HoCo2Sb2 (I4/mmm)

The starting structure is that of NaSr4Fe10As10 (I4/m), with Na replaced by Ho, Fe replaced by Co, As replaced by Sb, and Sr replaced by Ho.

Method
VASP relaxed the atoms and the lattice in PBE, with PBE PAW potentials (Co, Sb, Ho_3), a 520 eV cutoff, Gaussian smearing of 0.1 eV and 4×4×4 k-points along the computed cell's own vectors. The spins are collinear and spin–orbit coupling is left out, so no moment has an orbital part. An atom's moment is the part within a sphere round it, so the atoms' moments needn't add up to the cell's. In a test, such moments on V to Ni lay typically 0.2 to 0.4 μB from measured ordered moments. In a test, a search of spin orders like the one below ended with antiparallel spins for three in four known antiferromagnets, and with parallel ones for seven in eight ferromagnets.

Computing times, on virtual CPUs of a shared Intel Xeon server
Method | k-points | Work | Runs | Total CPU time
PBE (VASP) | 4×4×4 | 1 cell of 25 atoms, relaxed | 4 | 4.1 h
A total includes any relaxation, mostly from another method's geometry, and further runs for band edges, spin states, other properties or references, whose cells and meshes can differ.

The 4f electrons of Ho are frozen in the core, as in Ho³⁺, so no computed moment includes theirs. By Hund's rules the free ion has 10 μB, from spin and orbit together, and a crystal's field can lower that. The PBE formation energy is against the pure elements, each relaxed by the same method, and has no fitted corrections. In a test on known compounds, such values lay typically 0.05 eV per atom from measured enthalpies, and over 0.18 in one case of ten. It doesn't show whether the crystal is stable against other compounds.

Structure
The crystal is tetragonal, I4/mmm (No. 139), with a = 4.248 Å, c = 10.762 Å. These and the sites are of the conventional cell, and the computed one has 25 atoms.

Element | Site | Position | Spin moment in PBE, without the 4f electrons of Ho (μB)
Co | 4d | 0, 1/2, 1/4 | 0.78
Sb | 4e | 0, 0, 0.3671 | 0.00
Ho | 2a | 0, 0, 0 | 0.02

Results
Property | Method and value
Net spin moment of the 25-atom cell, without the 4f electrons of Ho | PBE gives 7.67 μB
Formation energy | PBE gives −0.351 eV/atom
Volume | PBE gives 19.42 Å³ per atom

In PBE the state given has parallel spins, and no gap or one of under 0.1 eV. Its spins started with sizes of 2.5 μB on Co. The crystal was first relaxed from a start with parallel spins, and two other patterns of signs were then tried at that geometry. The first state is the one given. The nearest other had antiparallel spins that cancel, and lay 80 meV per atom of Co above it. An order that wasn't tried may lie lower. The relaxation kept the symmetry of the atoms and their starting spins. Any distortions of under 0.02 Å were then averaged out. The crystal started in the space group I4/m and ended in I4/mmm.